Relaxed structures: Hf2ZrTiS8

Hydrostatic pressure was applied to Hf2ZrTiS8. The atoms and the lattice relaxed at each pressure.

Hf2ZrTiS8 (P-42m), unstable to distortion according to a learned potential, relaxed in PBE (GPAW):
{"group": "P-42m", "cell": {"a": 6.199, "c": 6.261}, "sites": [["Hf", "2e", 0, 0.5, 0], ["S", "4n", 0.2206, 0.2206, 0.7124], ["S", "4n", 0.2928, 0.2928, 0.2005], ["Ti", "1c", 0, 0, 0.5], ["Zr", "1b", 0.5, 0.5, 0.5]]}

Hf2ZrTiS8 (P-42m), at 2.5 GPa, relaxed in LDA (VASP):
{"group": "P-42m", "cell": {"a": 6.04, "c": 6.093}, "sites": [["Hf", "2e", 0, 0.5, 0], ["S", "4n", 0.2213, 0.2213, 0.7163], ["S", "4n", 0.29, 0.29, 0.2037], ["Ti", "1c", 0, 0, 0.5], ["Zr", "1b", 0.5, 0.5, 0.5]]}

Hf2ZrTiS8 (P-42m), at 2.5 GPa, relaxed in PBE (CP2K):
{"group": "P-42m", "cell": {"a": 6.149, "c": 6.219}, "sites": [["Hf", "2e", 0, 0.5, 0], ["S", "4n", 0.2214, 0.2214, 0.7132], ["S", "4n", 0.2911, 0.2911, 0.2003], ["Ti", "1c", 0, 0, 0.5], ["Zr", "1b", 0.5, 0.5, 0.5]]}

Hf2ZrTiS8 (P-42m), at 5 GPa, relaxed in LDA (VASP):
{"group": "P-42m", "cell": {"a": 6.002, "c": 6.051}, "sites": [["Hf", "2e", 0, 0.5, 0], ["S", "4n", 0.2216, 0.2216, 0.7174], ["S", "4n", 0.2887, 0.2887, 0.2055], ["Ti", "1c", 0, 0, 0.5], ["Zr", "1b", 0.5, 0.5, 0.5]]}

Hf2ZrTiS8 (P-42m), at 5 GPa, relaxed in PBE (CP2K):
{"group": "P-42m", "cell": {"a": 6.108, "c": 6.168}, "sites": [["Hf", "2e", 0, 0.5, 0], ["S", "4n", 0.2214, 0.2214, 0.7152], ["S", "4n", 0.29, 0.29, 0.2025], ["Ti", "1c", 0, 0, 0.5], ["Zr", "1b", 0.5, 0.5, 0.5]]}

Hf2ZrTiS8 (P-42m), at 7.5 GPa, relaxed in LDA (VASP):
{"group": "P-42m", "cell": {"a": 5.967, "c": 6.013}, "sites": [["Hf", "2e", 0, 0.5, 0], ["S", "4n", 0.2219, 0.2219, 0.7184], ["S", "4n", 0.2873, 0.2873, 0.2072], ["Ti", "1c", 0, 0, 0.5], ["Zr", "1b", 0.5, 0.5, 0.5]]}

Hf2ZrTiS8 (P-42m), at 7.5 GPa, relaxed in PBE (CP2K):
{"group": "P-42m", "cell": {"a": 6.069, "c": 6.122}, "sites": [["Hf", "2e", 0, 0.5, 0], ["S", "4n", 0.2217, 0.2217, 0.7166], ["S", "4n", 0.2888, 0.2888, 0.2043], ["Ti", "1c", 0, 0, 0.5], ["Zr", "1b", 0.5, 0.5, 0.5]]}

Hf2ZrTiS8 (P-42m), at 10 GPa, relaxed in LDA (VASP):
{"group": "P-42m", "cell": {"a": 5.934, "c": 5.977}, "sites": [["Hf", "2e", 0, 0.5, 0], ["S", "4n", 0.2223, 0.2223, 0.7192], ["S", "4n", 0.286, 0.286, 0.2088], ["Ti", "1c", 0, 0, 0.5], ["Zr", "1b", 0.5, 0.5, 0.5]]}

Hf2ZrTiS8 (P-42m), at 10 GPa, relaxed in PBE (GPAW):
{"group": "P-42m", "cell": {"a": 6.036, "c": 6.071}, "sites": [["Hf", "2e", 0, 0.5, 0], ["S", "4n", 0.2216, 0.2216, 0.7183], ["S", "4n", 0.288, 0.288, 0.2083], ["Ti", "1c", 0, 0, 0.5], ["Zr", "1b", 0.5, 0.5, 0.5]]}
